Relaxed structures: PdTe

A uniaxial stress strained PdTe along [1-100]. Positive strain is tensile. The atoms and the rest of the lattice relaxed, so that the only stress is the imposed one.

PdTe (P63/mmc), relaxed in r2SCAN+rVV10 (VASP):
{"group": "P6_3/mmc", "cell": {"a": 4.172, "c": 5.713}, "sites": [["Pd", "2a", 0, 0, 0], ["Te", "2c", "1/3", "2/3", 0.25]]}

PdTe (P63/mmc), relaxed in HSE12 (our DFT code):
{"group": "P6_3/mmc", "cell": {"a": 4.155, "c": 5.683}, "sites": [["Pd", "2a", 0, 0, 0], ["Te", "2c", "1/3", "2/3", 0.25]]}

PdTe (P63/mmc), -1.2% uniaxial strain along [1-100], relaxed in r2SCAN (our DFT code):
{"group": "Cmcm", "cell": {"a": 4.216, "b": 7.16, "c": 5.75}, "sites": [["Pd", "4a", 0, 0, 0], ["Te", "4c", 0, 0.3339, 0.75]]}

PdTe (P63/mmc), -1.2% uniaxial strain along [1-100], relaxed in PBEsol (our DFT code):
{"group": "Cmcm", "cell": {"a": 4.191, "b": 7.118, "c": 5.625}, "sites": [["Pd", "4a", 0, 0, 0], ["Te", "4c", 0, 0.3345, 0.75]]}

PdTe (P63/mmc), -1.2% uniaxial strain along [1-100], relaxed in LDA (GPAW):
{"group": "Cmcm", "cell": {"a": 4.152, "b": 7.051, "c": 5.568}, "sites": [["Pd", "4a", 0, 0, 0], ["Te", "4c", 0, 0.3344, 0.75]]}

PdTe (P63/mmc), -1.2% uniaxial strain along [1-100], relaxed in r2SCAN+rVV10 (VASP):
{"group": "Cmcm", "cell": {"a": 4.204, "b": 7.139, "c": 5.727}, "sites": [["Pd", "4a", 0, 0, 0], ["Te", "4c", 0, 0.3341, 0.75]]}

PdTe (P63/mmc), -1.2% uniaxial strain along [1-100], relaxed in HSE06 (our DFT code):
{"group": "Cmcm", "cell": {"a": 4.203, "b": 7.123, "c": 5.695}, "sites": [["Pd", "4a", 0, 0, 0], ["Te", "4c", 0, 0.3333, 0.75]]}

PdTe (P63/mmc), +1.2% uniaxial strain along [1-100], relaxed in r2SCAN (our DFT code):
{"group": "Cmcm", "cell": {"a": 4.151, "b": 7.334, "c": 5.724}, "sites": [["Pd", "4a", 0, 0, 0], ["Te", "4c", 0, 0.3331, 0.75]]}

PdTe (P63/mmc), +1.2% uniaxial strain along [1-100], relaxed in PBEsol (our DFT code):
{"group": "Cmcm", "cell": {"a": 4.128, "b": 7.291, "c": 5.601}, "sites": [["Pd", "4a", 0, 0, 0], ["Te", "4c", 0, 0.3324, 0.75]]}

PdTe (P63/mmc), +1.2% uniaxial strain along [1-100], relaxed in LDA (GPAW):
{"group": "Cmcm", "cell": {"a": 4.089, "b": 7.222, "c": 5.544}, "sites": [["Pd", "4a", 0, 0, 0], ["Te", "4c", 0, 0.3325, 0.75]]}

PdTe (P63/mmc), +1.2% uniaxial strain along [1-100], relaxed in r2SCAN+rVV10 (VASP):
{"group": "Cmcm", "cell": {"a": 4.139, "b": 7.312, "c": 5.702}, "sites": [["Pd", "4a", 0, 0, 0], ["Te", "4c", 0, 0.3328, 0.75]]}

PdTe (P63/mmc), +1.2% uniaxial strain along [1-100], relaxed in HSE06 (our DFT code):
{"group": "Cmcm", "cell": {"a": 4.122, "b": 7.296, "c": 5.683}, "sites": [["Pd", "4a", 0, 0, 0], ["Te", "4c", 0, 0.3337, 0.75]]}

PdTe (P63/mmc), +2.4% uniaxial strain along [1-100], relaxed in r2SCAN (our DFT code):
{"group": "Cmcm", "cell": {"a": 4.118, "b": 7.421, "c": 5.715}, "sites": [["Pd", "4a", 0, 0, 0], ["Te", "4c", 0, 0.3331, 0.75]]}

PdTe (P63/mmc), +2.4% uniaxial strain along [1-100], relaxed in PBEsol (our DFT code):
{"group": "Cmcm", "cell": {"a": 4.096, "b": 7.378, "c": 5.591}, "sites": [["Pd", "4a", 0, 0, 0], ["Te", "4c", 0, 0.3318, 0.75]]}

PdTe (P63/mmc), +2.4% uniaxial strain along [1-100], relaxed in LDA (GPAW):
{"group": "Cmcm", "cell": {"a": 4.057, "b": 7.308, "c": 5.534}, "sites": [["Pd", "4a", 0, 0, 0], ["Te", "4c", 0, 0.3319, 0.75]]}

PdTe (P63/mmc), +2.4% uniaxial strain along [1-100], relaxed in r2SCAN+rVV10 (VASP):
{"group": "Cmcm", "cell": {"a": 4.106, "b": 7.399, "c": 5.692}, "sites": [["Pd", "4a", 0, 0, 0], ["Te", "4c", 0, 0.3326, 0.75]]}

PdTe (P63/mmc), +2.4% uniaxial strain along [1-100], relaxed in HSE06 (our DFT code):
{"group": "Cmcm", "cell": {"a": 4.084, "b": 7.382, "c": 5.681}, "sites": [["Pd", "4a", 0, 0, 0], ["Te", "4c", 0, 0.3338, 0.75]]}

PdTe (P63/mmc), +2.4% uniaxial strain along [1-100], relaxed in HSE12 (our DFT code):
{"group": "Cmcm", "cell": {"a": 4.07, "b": 7.37, "c": 5.684}, "sites": [["Pd", "4a", 0, 0, 0], ["Te", "4c", 0, 0.3349, 0.75]]}

PdTe (P63/mmc), +2.4% uniaxial strain along [1-100], other dimensions held, relaxed in r2SCAN (our DFT code):
{"group": "Cmcm", "cell": {"a": 4.184, "b": 7.421, "c": 5.736}, "sites": [["Pd", "4a", 0, 0, 0], ["Te", "4c", 0, 0.3337, 0.75]]}

PdTe (P63/mmc), +2.4% uniaxial strain along [1-100], other dimensions held, relaxed in PBEsol (our DFT code):
{"group": "Cmcm", "cell": {"a": 4.16, "b": 7.378, "c": 5.612}, "sites": [["Pd", "4a", 0, 0, 0], ["Te", "4c", 0, 0.3327, 0.75]]}

PdTe (P63/mmc), +2.4% uniaxial strain along [1-100], other dimensions held, relaxed in LDA (GPAW):
{"group": "Cmcm", "cell": {"a": 4.12, "b": 7.308, "c": 5.556}, "sites": [["Pd", "4a", 0, 0, 0], ["Te", "4c", 0, 0.3328, 0.75]]}

PdTe (P63/mmc), +2.4% uniaxial strain along [1-100], other dimensions held, relaxed in r2SCAN+rVV10 (VASP):
{"group": "Cmcm", "cell": {"a": 4.172, "b": 7.399, "c": 5.713}, "sites": [["Pd", "4a", 0, 0, 0], ["Te", "4c", 0, 0.3334, 0.75]]}

PdTe (P63/mmc), +2.4% uniaxial strain along [1-100], other dimensions held, relaxed in HSE06 (our DFT code):
{"group": "Cmcm", "cell": {"a": 4.162, "b": 7.382, "c": 5.687}, "sites": [["Pd", "4a", 0, 0, 0], ["Te", "4c", 0, 0.3348, 0.75]]}
